Relaxed structures from a DFT study of interstitial C in GaN (P63mc)

They can include metastable forms and reference structures, such as a clean host or a free molecule. Learned potentials proposed many of the starting structures, and made any amorphous part.

A periodic cell (CGa70N70, charge +1, atomic moments summing to 0.7 μB), relaxed in r2SCAN:
141
Lattice="9.5516 5.5146 -5.1844 3.1839 11.0292 5.1844 11.1435 -2.7573 5.1844" pbc="T T T"
N 7.966 4.563 -3.273
N 9.586 7.367 -3.272
N 11.131 4.597 -3.212
Ga 8.022 6.4 -2.71
Ga 6.372 3.684 -2.599
Ga 9.549 3.667 -2.584
Ga 11.154 6.434 -2.593
N 8.061 6.378 -0.785
N 1.598 0.927 -0.65
N 6.37 3.69 -0.639
N 9.564 3.66 -0.64
N 12.739 3.67 -0.649
N 15.923 3.672 -0.632
N 11.163 6.428 -0.644
N 14.333 6.436 -0.639
N 9.545 9.185 -0.643
N 12.726 9.183 -0.636
N 11.127 11.943 -0.636
N 14.277 11.921 -0.542
Ga 6.437 7.304 -0.428
Ga 3.189 1.846 -0.002
Ga 9.557 1.824 -0.009
Ga 12.739 1.836 -0.009
Ga 6.374 1.851 0.008
Ga 4.78 4.608 0.004
Ga 7.978 4.584 -0.026
Ga 11.151 4.588 -0.011
Ga 14.324 4.596 -0.017
Ga 17.514 4.595 -0.008
Ga 9.571 7.345 -0.031
Ga 12.743 7.346 0.003
Ga 15.922 7.353 -0.009
Ga 7.958 10.106 -0.003
Ga 11.136 10.105 0.006
Ga 14.315 10.074 0.043
Ga 12.692 12.877 0.046
N 6.74 6.963 1.47
N 3.19 1.83 1.948
N 9.56 1.811 1.942
N 12.743 1.836 1.944
N 15.92 1.823 1.934
N 8.005 4.521 1.937
N 11.155 4.59 1.946
N 14.321 4.602 1.934
N 9.619 7.354 1.934
N 15.923 7.36 1.941
N 19.114 7.363 1.938
N 17.496 10.113 1.948
N 15.915 12.868 1.94
N 4.784 -0.91 1.978
N 6.369 1.851 1.958
N 1.586 4.597 1.954
N 4.755 4.597 1.966
N 17.523 4.591 1.961
N 12.763 7.355 1.953
N 7.961 10.131 1.958
N 11.134 10.105 1.957
N 14.319 10.098 1.979
N 9.557 12.876 1.954
N 12.723 12.861 1.979
C 6.023 7.557 2.288
Ga 15.893 3.656 2.526
Ga 17.519 6.463 2.538
Ga 4.782 0.928 2.6
Ga 7.96 0.919 2.589
Ga 11.152 0.921 2.581
Ga 14.329 0.921 2.592
Ga 9.595 3.62 2.585
Ga 3.164 3.651 2.595
Ga 6.366 3.686 2.598
Ga 12.743 3.67 2.584
Ga 8.227 6.273 2.63
Ga 11.206 6.423 2.592
Ga 14.345 6.432 2.588
Ga 20.693 6.432 2.583
Ga 9.547 9.191 2.602
Ga 12.726 9.187 2.605
Ga 15.913 9.19 2.6
Ga 19.083 9.196 2.591
Ga 11.133 11.942 2.605
Ga 14.326 11.945 2.59
Ga 7.973 11.982 2.598
Ga 17.502 11.95 2.587
Ga 15.919 14.707 2.585
Ga 4.508 6.34 2.739
Ga 6.34 9.454 2.729
N 9.556 -1.84 4.544
N 7.965 0.919 4.544
N 11.151 0.931 4.53
N 14.335 0.927 4.547
N 6.361 3.681 4.547
N 9.55 3.678 4.535
N 12.737 3.677 4.537
N 15.906 3.669 4.489
N 7.952 6.435 4.523
N 11.143 6.434 4.543
N 14.331 6.431 4.545
N 17.517 6.437 4.508
N 3.19 9.182 4.543
N 9.545 9.192 4.55
N 15.921 9.181 4.548
N 19.096 9.183 4.545
N 14.335 11.942 4.539
N 17.51 11.942 4.534
N 20.687 11.937 4.53
N 7.969 11.959 4.55
N 6.367 9.246 4.637
N 12.729 9.187 4.552
N 11.139 11.946 4.553
Ga 11.154 -0.903 5.155
Ga 9.56 1.841 5.172
Ga 12.74 1.842 5.183
Ga 7.954 4.583 5.191
Ga 11.143 4.594 5.178
Ga 14.326 4.595 5.17
Ga 15.92 7.346 5.176
Ga 6.346 7.367 5.178
Ga 9.556 7.363 5.193
Ga 12.736 7.354 5.189
Ga 4.745 10.137 5.221
Ga 7.983 10.136 5.226
Ga 11.142 10.11 5.192
Ga 14.325 10.107 5.175
Ga 17.508 10.11 5.18
Ga 20.681 10.107 5.188
Ga 19.1 12.857 5.169
Ga 22.28 12.852 5.154
N 11.106 4.601 7.126
N 14.24 4.604 7.128
N 9.54 7.356 7.134
N 12.723 7.357 7.139
N 15.879 7.405 7.13
N 11.135 10.11 7.141
N 14.312 10.122 7.127
N 17.512 10.114 7.135
Ga 12.663 3.674 7.78
Ga 11.129 6.434 7.768
Ga 14.309 6.444 7.779
Ga 9.552 9.19 7.787
Ga 12.729 9.198 7.772
Ga 15.898 9.24 7.77

A periodic cell (CGa36N36, charge +1, atomic moments summing to 0.7 μB), relaxed in r2SCAN:
73
Lattice="9.5516 0 0 4.7758 8.2719 0 0 0 10.3689" pbc="T T T"
C 7.952 4.122 1.441
N 3.178 1.821 1.945
N 6.346 1.789 1.941
N 9.561 1.79 1.941
N 4.78 4.574 1.93
N 11.126 4.573 1.93
N 6.356 7.339 1.934
N 9.547 7.338 1.933
N 12.728 7.324 1.946
N 7.948 4.745 2.527
Ga 1.595 0.895 2.583
Ga 4.761 0.893 2.583
Ga 7.951 0.887 2.583
Ga 3.179 3.662 2.569
Ga 4.769 6.416 2.585
Ga 11.134 6.417 2.584
Ga 6.168 3.523 2.709
Ga 9.74 3.523 2.709
Ga 7.953 6.668 2.726
N 1.592 0.915 4.53
N 4.772 0.914 4.53
N 7.957 0.906 4.527
N 3.181 3.667 4.517
N 4.776 6.427 4.53
N 11.139 6.428 4.529
N 6.335 3.648 4.601
N 9.579 3.648 4.601
N 7.956 6.489 4.635
Ga 7.957 4.602 5.141
Ga 3.182 1.833 5.181
Ga 6.367 1.794 5.198
Ga 9.548 1.793 5.197
Ga 4.743 4.604 5.192
Ga 11.173 4.605 5.192
Ga 12.733 7.342 5.179
Ga 6.336 7.368 5.212
Ga 9.578 7.368 5.211
N 3.178 1.824 7.132
N 6.363 1.796 7.124
N 9.545 1.795 7.122
N 4.748 4.595 7.12
N 7.955 4.579 7.111
N 11.162 4.596 7.119
N 12.728 7.338 7.13
N 6.341 7.35 7.141
N 9.566 7.35 7.14
Ga 6.33 3.643 7.676
Ga 9.582 3.641 7.672
Ga 7.954 6.449 7.696
Ga 1.588 0.908 7.784
Ga 4.768 0.908 7.785
Ga 7.954 0.897 7.778
Ga 3.179 3.66 7.776
Ga 4.761 6.423 7.777
Ga 11.144 6.422 7.779
N 6.315 3.638 9.611
N 9.611 3.631 9.605
N 1.594 0.905 9.731
N 4.773 0.906 9.731
N 7.959 0.912 9.731
N 3.185 3.663 9.727
N 4.774 6.423 9.729
N 11.144 6.421 9.73
N 7.959 6.456 9.653
Ga 7.966 4.569 9.94
Ga 6.366 1.839 10.342
Ga 9.553 1.836 10.34
Ga 4.782 4.58 10.329
Ga 11.137 4.578 10.328
Ga 6.372 7.335 10.34
Ga 9.546 7.337 10.34
Ga 3.183 1.826 10.358
Ga 12.734 7.343 10.364

A periodic cell (CGa36N36, charge +1, atomic moments summing to 0.8 μB), relaxed in r2SCAN:
73
Lattice="9.5516 0 0 4.7758 8.2719 0 0 0 10.3689" pbc="T T T"
Ga 9.558 1.839 0.01
C 9.875 7.175 1.66
N 3.149 1.889 1.942
N 11.154 4.561 1.926
N 6.299 7.361 1.936
N 12.788 7.361 1.922
N 6.36 1.824 1.953
N 9.54 1.849 1.959
N 4.784 4.588 1.957
N 7.959 4.604 1.952
N 9.015 7.655 2.411
Ga 1.58 0.924 2.59
Ga 7.965 0.914 2.595
Ga 3.18 3.695 2.592
Ga 6.378 3.665 2.587
Ga 9.554 3.679 2.598
Ga 11.362 6.326 2.635
Ga 4.761 6.426 2.591
Ga 7.649 6.311 2.743
Ga 4.735 1.241 2.758
N 1.599 0.919 4.541
N 7.965 0.923 4.541
N 3.187 3.685 4.54
N 6.375 3.675 4.538
N 9.555 3.677 4.542
N 4.775 6.431 4.539
N 11.154 6.434 4.542
N 4.784 0.982 4.638
N 7.916 6.401 4.627
Ga 9.541 7.363 5.139
Ga 9.558 1.838 5.188
Ga 3.154 1.864 5.228
Ga 6.406 1.858 5.229
Ga 4.783 4.595 5.19
Ga 7.964 4.559 5.223
Ga 11.143 4.585 5.187
Ga 6.337 7.372 5.223
Ga 12.751 7.366 5.189
N 9.557 1.831 7.139
N 4.786 4.584 7.137
N 11.15 4.566 7.119
N 9.559 7.342 7.109
N 12.759 7.356 7.119
N 3.172 1.837 7.156
N 6.387 1.84 7.16
N 7.963 4.569 7.154
N 6.358 7.359 7.151
Ga 4.78 0.925 7.729
Ga 7.949 6.418 7.723
Ga 11.178 6.41 7.691
Ga 1.587 0.918 7.799
Ga 7.972 0.912 7.785
Ga 3.194 3.673 7.781
Ga 6.37 3.671 7.804
Ga 9.56 3.663 7.783
Ga 4.78 6.42 7.777
N 11.23 6.386 9.617
N 1.599 0.918 9.748
N 4.788 0.918 9.689
N 7.971 0.915 9.737
N 3.209 3.662 9.726
N 9.563 3.675 9.735
N 4.803 6.421 9.722
N 7.959 6.421 9.681
N 6.379 3.669 9.752
Ga 9.613 7.306 10.063
Ga 11.168 4.583 10.333
Ga 12.764 7.342 10.332
Ga 3.2 1.827 10.354
Ga 6.372 1.824 10.355
Ga 4.786 4.592 10.367
Ga 7.972 4.6 10.354
Ga 6.383 7.349 10.351

A periodic cell (CGa36N36, charge +4), relaxed in HSE06:
73
Lattice="9.5516 0 0 4.7758 8.2719 0 0 0 10.3689" pbc="T T T"
Ga 9.554 7.356 0.003
Ga 3.325 1.947 0.113
Ga 6.351 7.181 0.113
C 10.244 1.433 0.958
N 6.41 1.837 1.929
N 4.787 4.587 1.933
N 7.98 4.561 1.927
N 11.163 4.573 1.931
N 9.568 7.342 1.945
N 12.766 7.346 1.931
N 3.236 1.826 2.029
N 9.664 1.776 1.975
N 6.402 7.312 2.031
Ga 7.839 0.818 2.641
Ga 4.849 0.891 2.603
Ga 3.211 3.695 2.616
Ga 6.369 3.675 2.584
Ga 9.576 3.833 2.637
Ga 4.774 6.397 2.617
Ga 8.019 6.384 2.602
Ga 11.159 6.425 2.564
Ga 1.916 0.731 2.857
N 4.79 0.907 4.536
N 3.198 3.692 4.543
N 6.365 3.684 4.521
N 4.776 6.42 4.544
N 7.981 6.437 4.535
N 11.144 6.441 4.503
N 7.963 0.919 4.552
N 9.557 3.684 4.551
N 1.608 0.914 4.716
Ga 9.506 1.871 5.138
Ga 3.278 1.897 5.188
Ga 6.346 1.867 5.161
Ga 4.784 4.594 5.197
Ga 7.929 4.609 5.16
Ga 11.18 4.626 5.156
Ga 6.369 7.249 5.189
Ga 9.568 7.349 5.192
Ga 12.735 7.314 5.156
N 3.181 1.868 7.146
N 6.294 1.863 7.096
N 4.76 4.602 7.145
N 7.898 4.647 7.095
N 11.177 4.632 7.088
N 12.723 7.304 7.088
N 9.534 7.362 7.143
N 6.341 7.337 7.15
Ga 1.599 0.913 7.28
N 9.497 1.873 7.284
Ga 7.764 0.814 7.628
Ga 9.542 3.902 7.626
Ga 4.743 0.916 7.783
Ga 3.175 3.703 7.779
Ga 6.343 3.689 7.765
Ga 4.749 6.424 7.782
Ga 11.127 6.445 7.77
Ga 7.947 6.463 7.784
Ga 9.282 2 9.346
N 7.837 0.882 9.604
N 9.524 3.812 9.604
N 4.724 0.925 9.738
N 3.16 3.677 9.734
N 6.361 3.684 9.719
N 11.136 6.445 9.719
N 4.77 6.457 9.735
N 7.934 6.481 9.737
N 1.303 1.087 10.296
Ga 6.342 1.855 10.349
Ga 7.935 4.617 10.348
Ga 11.135 4.619 10.349
Ga 12.72 7.355 10.348
Ga 4.768 4.602 10.359

A periodic cell (CGa36N36, charge +3, net moment 1 μB), relaxed in HSE06:
73
Lattice="9.5516 0 0 4.7758 8.2719 0 0 0 10.3689" pbc="T T T"
Ga 9.549 7.359 0.001
Ga 3.264 1.913 0.123
Ga 6.349 7.25 0.124
C 10.083 1.529 0.773
N 6.427 1.828 1.93
N 4.793 4.584 1.936
N 7.996 4.551 1.93
N 11.164 4.564 1.934
N 9.578 7.336 1.944
N 12.773 7.348 1.932
N 9.791 1.699 2.028
N 3.26 1.823 2.043
N 6.415 7.293 2.045
Ga 4.854 0.885 2.609
Ga 7.921 0.854 2.613
Ga 3.218 3.682 2.614
Ga 6.378 3.67 2.575
Ga 9.585 3.74 2.61
Ga 4.788 6.399 2.615
Ga 8.027 6.383 2.609
Ga 11.166 6.421 2.563
Ga 1.831 0.78 2.799
N 4.797 0.903 4.545
N 7.98 0.921 4.545
N 3.206 3.682 4.549
N 6.369 3.682 4.515
N 9.563 3.668 4.546
N 4.789 6.419 4.549
N 7.989 6.433 4.545
N 11.152 6.435 4.503
N 1.621 0.906 4.703
Ga 6.357 1.861 5.147
Ga 7.938 4.603 5.148
Ga 11.182 4.616 5.146
Ga 12.743 7.317 5.144
Ga 3.259 1.872 5.191
Ga 9.535 1.855 5.159
Ga 4.789 4.593 5.197
Ga 6.381 7.276 5.192
Ga 9.575 7.345 5.192
N 6.291 1.866 7.084
N 4.759 4.603 7.149
N 7.896 4.648 7.086
N 11.177 4.628 7.082
N 12.725 7.305 7.08
N 9.537 7.36 7.146
N 3.17 1.862 7.158
N 6.341 7.35 7.162
N 9.484 1.88 7.293
Ga 1.58 0.925 7.409
Ga 7.774 0.823 7.618
Ga 9.54 3.887 7.618
Ga 4.744 0.918 7.786
Ga 3.174 3.699 7.787
Ga 6.344 3.688 7.761
Ga 4.751 6.429 7.787
Ga 11.131 6.442 7.771
Ga 7.945 6.462 7.787
Ga 9.191 2.053 9.456
N 7.772 0.866 9.573
N 9.506 3.876 9.575
N 4.704 0.927 9.738
N 3.159 3.672 9.739
N 6.359 3.686 9.717
N 11.136 6.443 9.72
N 4.773 6.463 9.739
N 7.921 6.497 9.738
N 1.408 1.034 10.297
Ga 12.718 7.357 10.349
Ga 6.304 1.852 10.354
Ga 4.762 4.607 10.362
Ga 11.135 4.618 10.352
Ga 7.918 4.651 10.356

A periodic cell (CGa36N36, charge +2), relaxed in HSE06:
73
Lattice="9.5516 0 0 4.7758 8.2719 0 0 0 10.3689" pbc="T T T"
Ga 9.55 1.839 0.033
Ga 3.175 1.851 0.004
Ga 4.776 4.598 0.023
Ga 11.139 4.599 0.016
Ga 6.357 7.354 0.006
Ga 12.733 7.356 0.018
N 8.967 7.684 1.575
N 6.368 1.829 1.968
N 9.538 1.84 1.986
N 3.147 1.879 1.974
N 4.778 4.588 1.986
N 7.962 4.59 1.968
N 11.147 4.575 1.982
N 12.757 7.349 1.984
N 6.315 7.356 1.975
C 9.856 7.206 2.156
Ga 1.568 0.928 2.629
Ga 7.967 0.912 2.636
Ga 3.177 3.686 2.622
Ga 6.373 3.668 2.608
Ga 9.555 3.665 2.637
Ga 4.765 6.428 2.622
Ga 4.75 1.28 2.746
Ga 7.634 6.268 2.746
Ga 11.447 6.257 2.801
N 1.594 0.92 4.57
N 4.782 0.923 4.597
N 7.969 0.911 4.577
N 3.196 3.673 4.571
N 6.378 3.673 4.556
N 9.564 3.672 4.578
N 4.788 6.428 4.57
N 7.962 6.427 4.596
N 11.195 6.404 4.671
Ga 3.156 1.847 5.234
Ga 6.408 1.847 5.229
Ga 9.556 1.835 5.225
Ga 4.786 4.592 5.221
Ga 7.974 4.558 5.23
Ga 9.575 7.34 5.218
Ga 6.349 7.374 5.233
Ga 11.154 4.549 5.261
Ga 12.782 7.367 5.26
N 3.163 1.847 7.16
N 6.385 1.844 7.157
N 9.55 1.832 7.174
N 4.776 4.59 7.167
N 7.959 4.567 7.157
N 11.142 4.569 7.187
N 9.547 7.35 7.183
N 6.346 7.359 7.16
N 12.752 7.357 7.187
Ga 4.774 0.973 7.724
Ga 7.908 6.4 7.724
Ga 1.583 0.919 7.814
Ga 7.966 0.919 7.818
Ga 3.19 3.676 7.817
Ga 6.362 3.675 7.807
Ga 9.55 3.66 7.818
Ga 4.776 6.421 7.817
Ga 11.181 6.406 7.75
N 4.774 0.974 9.683
N 7.917 6.409 9.682
N 11.146 6.434 9.731
N 1.593 0.919 9.77
N 7.96 0.918 9.773
N 3.182 3.688 9.766
N 6.367 3.678 9.761
N 9.553 3.678 9.772
N 4.769 6.433 9.766
Ga 9.52 7.373 9.872
Ga 6.372 1.841 10.365
Ga 7.96 4.592 10.365

A periodic cell (CGa36N36, charge +1, net moment 1 μB), relaxed in HSE06:
73
Lattice="9.5516 0 0 4.7758 8.2719 0 0 0 10.3689" pbc="T T T"
Ga 4.784 4.595 0.007
C 9.882 1.658 1.653
N 3.236 1.848 1.926
N 6.3 1.845 1.942
N 7.925 4.645 1.946
N 6.375 7.318 1.928
N 4.764 4.604 1.957
N 11.135 4.583 1.954
N 9.558 7.345 1.956
N 12.734 7.361 1.952
N 9.023 2.134 2.402
Ga 1.819 0.804 2.639
Ga 4.76 0.911 2.592
Ga 3.19 3.674 2.599
Ga 6.355 3.682 2.595
Ga 4.776 6.433 2.6
Ga 11.153 6.424 2.587
Ga 7.953 6.452 2.592
Ga 7.651 0.794 2.745
Ga 9.512 3.997 2.754
N 1.601 0.921 4.543
N 4.775 0.918 4.541
N 3.188 3.683 4.544
N 6.376 3.676 4.546
N 4.776 6.435 4.544
N 7.963 6.442 4.54
N 11.15 6.433 4.538
N 7.913 0.889 4.627
N 9.558 3.74 4.634
Ga 9.539 1.849 5.145
Ga 3.199 1.853 5.186
Ga 6.334 1.858 5.228
Ga 4.783 4.596 5.188
Ga 7.929 4.623 5.23
Ga 11.179 4.617 5.227
Ga 6.366 7.342 5.184
Ga 12.737 7.318 5.223
Ga 9.559 7.353 5.189
N 3.208 1.843 7.118
N 9.558 1.828 7.113
N 4.781 4.59 7.14
N 6.373 7.323 7.116
N 9.56 7.343 7.136
N 6.358 1.844 7.156
N 7.948 4.595 7.158
N 11.163 4.597 7.158
N 12.739 7.327 7.154
Ga 1.629 0.894 7.687
Ga 7.948 0.903 7.725
Ga 9.556 3.685 7.727
Ga 4.779 0.906 7.778
Ga 3.197 3.671 7.785
Ga 6.363 3.676 7.798
Ga 4.783 6.422 7.782
Ga 7.969 6.432 7.78
Ga 11.144 6.428 7.797
N 1.679 0.872 9.614
N 4.802 0.906 9.724
N 7.958 0.905 9.684
N 3.196 3.67 9.738
N 6.378 3.673 9.749
N 9.565 3.677 9.688
N 4.789 6.432 9.736
N 7.985 6.42 9.726
N 11.157 6.425 9.747
Ga 9.613 1.793 10.048
Ga 3.212 1.826 10.334
Ga 6.393 7.34 10.334
Ga 6.382 1.832 10.355
Ga 7.977 4.586 10.356
Ga 11.149 4.582 10.353
Ga 9.565 7.347 10.365
Ga 12.748 7.354 10.352

A periodic cell (CGa36N36, net moment 2 μB), relaxed in HSE06:
73
Lattice="9.5516 0 0 4.7758 8.2719 0 0 0 10.3689" pbc="T T T"
C 9.188 1.658 1.56
N 3.232 1.84 1.914
N 6.289 1.835 1.905
N 4.794 4.602 1.933
N 7.978 4.587 1.938
N 11.174 4.631 1.912
N 9.538 7.34 1.931
N 12.701 7.284 1.906
N 6.371 7.366 1.937
N 9.989 2.08 2.506
Ga 7.767 0.807 2.561
Ga 4.769 0.906 2.565
Ga 3.193 3.677 2.558
Ga 6.377 3.662 2.56
Ga 4.772 6.441 2.562
Ga 7.948 6.423 2.566
Ga 11.133 6.429 2.565
Ga 1.824 0.834 2.716
Ga 9.599 3.91 2.714
N 4.791 0.916 4.516
N 7.962 0.917 4.494
N 3.192 3.677 4.515
N 6.379 3.683 4.512
N 4.79 6.436 4.513
N 7.966 6.435 4.519
N 11.151 6.444 4.515
N 1.674 0.878 4.636
N 9.56 3.762 4.635
Ga 6.374 1.847 5.143
Ga 9.584 1.853 5.078
Ga 12.749 7.349 5.144
Ga 3.234 1.855 5.201
Ga 4.783 4.597 5.154
Ga 7.94 4.619 5.199
Ga 11.186 4.626 5.2
Ga 6.381 7.32 5.202
Ga 9.556 7.353 5.163
N 6.347 1.846 7.08
N 9.548 1.831 7.068
N 3.205 1.851 7.131
N 4.778 4.592 7.111
N 7.94 4.604 7.131
N 11.169 4.601 7.129
N 6.368 7.325 7.134
N 9.545 7.344 7.114
N 12.735 7.325 7.08
Ga 1.604 0.911 7.689
Ga 7.933 0.9 7.653
Ga 9.554 3.685 7.686
Ga 4.78 0.91 7.755
Ga 3.196 3.679 7.773
Ga 6.363 3.67 7.758
Ga 4.771 6.425 7.758
Ga 7.96 6.429 7.785
Ga 11.142 6.436 7.756
N 1.611 0.914 9.636
N 7.88 0.87 9.567
N 9.56 3.695 9.631
N 4.767 0.91 9.698
N 3.193 3.679 9.722
N 6.373 3.672 9.71
N 4.777 6.436 9.71
N 7.953 6.427 9.731
N 11.134 6.427 9.699
Ga 9.496 1.806 10.057
Ga 3.178 1.832 10.329
Ga 6.365 1.826 10.319
Ga 7.981 4.572 10.341
Ga 11.138 4.589 10.327
Ga 9.549 7.349 10.342
Ga 6.36 7.377 10.34
Ga 12.727 7.354 10.319
Ga 4.786 4.598 10.354

A periodic cell (CGa36N36, charge -1, net moment 1 μB), relaxed in HSE06:
73
Lattice="9.5516 0 0 4.7758 8.2719 0 0 0 10.3689" pbc="T T T"
C 9.185 1.657 1.693
N 3.232 1.839 1.889
N 6.242 1.838 1.89
N 4.789 4.602 1.938
N 7.974 4.58 1.933
N 11.17 4.627 1.887
N 9.528 7.334 1.931
N 12.679 7.251 1.895
N 6.366 7.368 1.933
Ga 7.742 0.801 2.527
Ga 3.175 3.667 2.548
Ga 4.752 0.903 2.564
Ga 6.374 3.65 2.556
Ga 4.76 6.45 2.558
Ga 7.936 6.414 2.565
Ga 11.123 6.415 2.563
Ga 1.819 0.855 2.708
Ga 9.611 3.88 2.698
N 9.972 2.059 2.762
N 4.793 0.915 4.515
N 7.913 0.89 4.479
N 3.188 3.675 4.511
N 6.376 3.678 4.512
N 4.785 6.438 4.514
N 7.96 6.43 4.517
N 11.152 6.445 4.514
N 9.555 3.829 4.642
N 1.736 0.839 4.651
Ga 9.593 1.855 4.858
Ga 6.379 1.838 5.146
Ga 4.78 4.596 5.145
Ga 12.742 7.359 5.146
Ga 3.241 1.85 5.207
Ga 7.938 4.623 5.203
Ga 11.182 4.631 5.202
Ga 6.385 7.314 5.208
Ga 9.551 7.349 5.153
N 9.552 1.833 6.987
N 6.357 1.843 7.089
N 3.212 1.855 7.137
N 4.78 4.595 7.106
N 7.938 4.604 7.137
N 11.175 4.605 7.132
N 6.369 7.323 7.142
N 9.543 7.343 7.107
N 12.738 7.335 7.089
Ga 1.58 0.929 7.669
Ga 4.786 0.909 7.749
Ga 7.974 0.924 7.661
Ga 9.557 3.655 7.665
Ga 11.144 6.441 7.749
Ga 3.199 3.682 7.77
Ga 6.364 3.671 7.757
Ga 4.771 6.428 7.759
Ga 7.959 6.428 7.787
N 1.617 0.92 9.621
N 7.916 0.893 9.591
N 9.567 3.697 9.614
N 4.777 0.905 9.688
N 3.2 3.683 9.717
N 6.373 3.676 9.709
N 4.78 6.437 9.711
N 7.954 6.428 9.732
N 11.137 6.438 9.689
Ga 9.532 1.827 10.206
Ga 3.184 1.829 10.311
Ga 6.375 1.826 10.317
Ga 7.992 4.566 10.336
Ga 11.137 4.596 10.309
Ga 9.55 7.349 10.343
Ga 6.361 7.391 10.337
Ga 12.731 7.365 10.319
Ga 4.789 4.601 10.361

A periodic cell (CGa36N36, charge -2), relaxed in HSE06:
73
Lattice="9.5516 0 0 4.7758 8.2719 0 0 0 10.3689" pbc="T T T"
Ga 4.817 4.592 0.021
C 9.932 2.003 1.816
N 6.29 1.795 1.903
N 3.311 1.854 1.891
N 8.012 4.606 1.901
N 11.27 4.69 1.911
N 6.419 7.313 1.925
N 9.573 7.332 1.946
N 12.756 7.319 1.928
N 4.856 4.583 1.963
Ga 1.736 0.911 2.522
Ga 4.764 0.9 2.579
Ga 6.484 3.603 2.574
Ga 3.23 3.673 2.551
Ga 9.645 3.757 2.568
Ga 4.814 6.434 2.574
Ga 7.979 6.403 2.57
Ga 11.178 6.427 2.587
Ga 7.643 0.722 2.771
N 8.955 1.884 2.898
N 1.641 0.888 4.498
N 4.74 0.906 4.537
N 6.404 3.647 4.536
N 3.223 3.674 4.52
N 4.784 6.425 4.537
N 7.965 6.428 4.526
N 11.152 6.416 4.54
N 9.621 3.8 4.569
N 7.742 0.769 4.745
Ga 9.461 1.821 4.797
Ga 3.161 1.836 5.157
Ga 6.295 1.83 5.244
Ga 4.817 4.583 5.151
Ga 7.997 4.59 5.163
Ga 11.192 4.599 5.188
Ga 9.563 7.339 5.161
Ga 6.378 7.359 5.151
Ga 12.726 7.271 5.257
N 9.543 1.827 7.007
N 3.195 1.841 7.107
N 4.801 4.588 7.119
N 7.959 4.596 7.114
N 11.188 4.594 7.133
N 6.378 7.336 7.106
N 9.567 7.338 7.119
N 6.339 1.847 7.179
N 12.754 7.301 7.19
Ga 1.569 0.93 7.685
Ga 7.985 0.92 7.702
Ga 9.571 3.644 7.677
Ga 4.764 0.903 7.769
Ga 3.212 3.67 7.766
Ga 6.385 3.677 7.781
Ga 4.805 6.416 7.783
Ga 7.97 6.427 7.755
Ga 11.15 6.415 7.792
N 1.643 0.912 9.623
N 9.589 3.71 9.61
N 4.792 0.898 9.701
N 7.974 0.917 9.667
N 3.228 3.68 9.713
N 6.399 3.672 9.729
N 4.809 6.429 9.733
N 7.981 6.434 9.702
N 11.165 6.438 9.726
Ga 3.203 1.831 10.33
Ga 6.391 1.813 10.339
Ga 9.591 1.851 10.322
Ga 8.017 4.584 10.33
Ga 6.395 7.38 10.345
Ga 12.763 7.374 10.349
Ga 11.164 4.584 10.351
Ga 9.57 7.343 10.358

A periodic cell (CGa36N36), relaxed in HSE06:
73
Lattice="9.5516 0 0 4.7758 8.2719 0 0 0 10.3689" pbc="T T T"
C 9.208 1.661 1.751
N 3.234 1.847 1.888
N 6.261 1.851 1.882
N 4.787 4.607 1.932
N 7.974 4.572 1.921
N 11.173 4.624 1.892
N 9.535 7.337 1.928
N 12.701 7.276 1.888
N 6.366 7.371 1.922
Ga 7.704 0.792 2.563
Ga 4.765 0.909 2.56
Ga 3.187 3.674 2.556
Ga 6.363 3.663 2.563
Ga 4.767 6.444 2.565
Ga 7.941 6.415 2.558
Ga 11.138 6.426 2.56
Ga 1.874 0.83 2.71
Ga 9.611 3.942 2.707
N 9.941 2.034 2.759
N 4.789 0.916 4.509
N 7.912 0.894 4.492
N 3.188 3.676 4.511
N 6.376 3.678 4.513
N 4.784 6.439 4.514
N 7.961 6.428 4.507
N 11.153 6.441 4.51
N 1.717 0.85 4.623
N 9.559 3.804 4.618
Ga 9.579 1.845 4.924
Ga 4.781 4.597 5.15
Ga 9.553 7.35 5.149
Ga 6.37 1.841 5.157
Ga 3.238 1.853 5.205
Ga 7.937 4.619 5.199
Ga 11.184 4.628 5.203
Ga 6.383 7.313 5.202
Ga 12.741 7.354 5.155
N 9.551 1.831 7.002
N 3.204 1.85 7.133
N 6.355 1.841 7.096
N 4.777 4.593 7.105
N 7.943 4.601 7.131
N 11.165 4.6 7.132
N 6.369 7.326 7.134
N 9.544 7.342 7.101
N 12.736 7.336 7.096
Ga 1.582 0.923 7.676
Ga 4.782 0.906 7.743
Ga 7.966 0.92 7.671
Ga 9.553 3.656 7.676
Ga 11.14 6.439 7.745
Ga 3.196 3.68 7.764
Ga 6.361 3.672 7.751
Ga 4.771 6.426 7.753
Ga 7.961 6.429 7.772
N 1.611 0.915 9.637
N 7.929 0.9 9.612
N 9.559 3.687 9.638
N 4.774 0.904 9.685
N 3.196 3.681 9.713
N 6.37 3.676 9.704
N 4.779 6.435 9.706
N 7.959 6.429 9.721
N 11.135 6.434 9.689
Ga 9.545 1.828 10.185
Ga 3.188 1.832 10.306
Ga 6.363 1.828 10.302
Ga 7.977 4.579 10.32
Ga 11.141 4.595 10.307
Ga 9.552 7.349 10.338
Ga 6.367 7.372 10.322
Ga 12.727 7.355 10.306
Ga 4.785 4.601 10.352
